Zr2AgSi (P4/mmm)

Zr2AgSi was built from Zr2AgAl (P4/mmm) by replacing Al by Si.

Method
The geometry is from r2SCAN (our DFT code, 500 eV cutoff) under symmetry constraints. Values from the hybrid HSE06 (our DFT code) follow a separate relaxation.

Computing times, on virtual CPUs of a shared Intel Xeon server
Method | k-points | One run
r2SCAN (our DFT code) | 13×13×5 | 41 s on 1 CPU
OFR2 (VASP) | 13×13×5 | not given
r2SCAN+rVV10 (our DFT code) | 13×13×5 | 26 s on 1 CPU
HSE06 (our DFT code) | 11×11×4 | 44 s on 4 CPUs
HISS (our DFT code) | 11×11×4 | 44 s on 4 CPUs
One run is the wall time to compute the 4-atom cell from scratch, at fixed geometry with those k-points, plus any analysis of its bands, orbitals and charges, which differs between methods.

A machine-learned potential finds that this structure, once disturbed, distorts and gains at least 6 meV per atom. The plasma energy is the unscreened one, from the bands' slopes on the Fermi surface, which was sampled on a fine grid of its own, and not on the k-mesh. It is not the plasmon's energy, which is shifted by transitions between bands. Among metals that have been measured, Drude fits to optical data mostly come within 10% of such values for simple and noble metals. They are up to about 40% lower for transition metals and their compounds, and lower still for strongly correlated ones. The mean over directions is a root mean square, and can be far from the value in any one direction: here the values in the basal plane and along c differ by a factor of up to 1.8. The product ρλ of resistivity and mean free path follows from the Fermi surface alone, which was sampled on a fine grid of its own, and not on the k-mesh. It assumes one mean free path λ for all electrons, and gives neither ρ nor λ by itself. The smaller it is, the less resistivity a thin film's or wire's surfaces add. As a guide to real films it is rough: among metals that have been measured, fits to resistivity against thickness match it for some, and are larger for most, at times tenfold. The mean over directions is a harmonic one, and can be far from the value in any one direction: here the values in the basal plane and along c differ by a factor of up to 3.4. HSE06 tends to make a metal's bands too wide and its moments too large, so a GGA is often nearer to measurement.

Structure
The crystal is tetragonal (P4/mmm). Its primitive cell in extended XYZ format, in Å:
4
Lattice="3.0068 0 0 0 3.0068 0 0 0 8.1883" pbc="T T T"
Si 1.503 1.503 4.094
Zr 0 0 2.225
Zr 0 0 5.963
Ag 1.503 1.503 0

Stability
At 0 K, PBEsol in our DFT code finds almost no stiffness against one strain, though the hybrid HISS in our DFT code finds no imaginary vibration at the zone centre.

Properties
Property | r2SCAN | HSE06
Formation energy (eV/atom) | −0.317 | −0.313
Volume per atom (Å³) | 18.51 | 18.46
Drude plasma energy (mean over directions), in eV | 4.52 | n/a
Resistivity times mean free path, ρλ (mean over directions), in 10⁻¹⁶ Ω m² | 11.7 | n/a

It has no band gap in r2SCAN, and the states at the Fermi level are mainly Zr d. It has none in HSE06 or HISS either.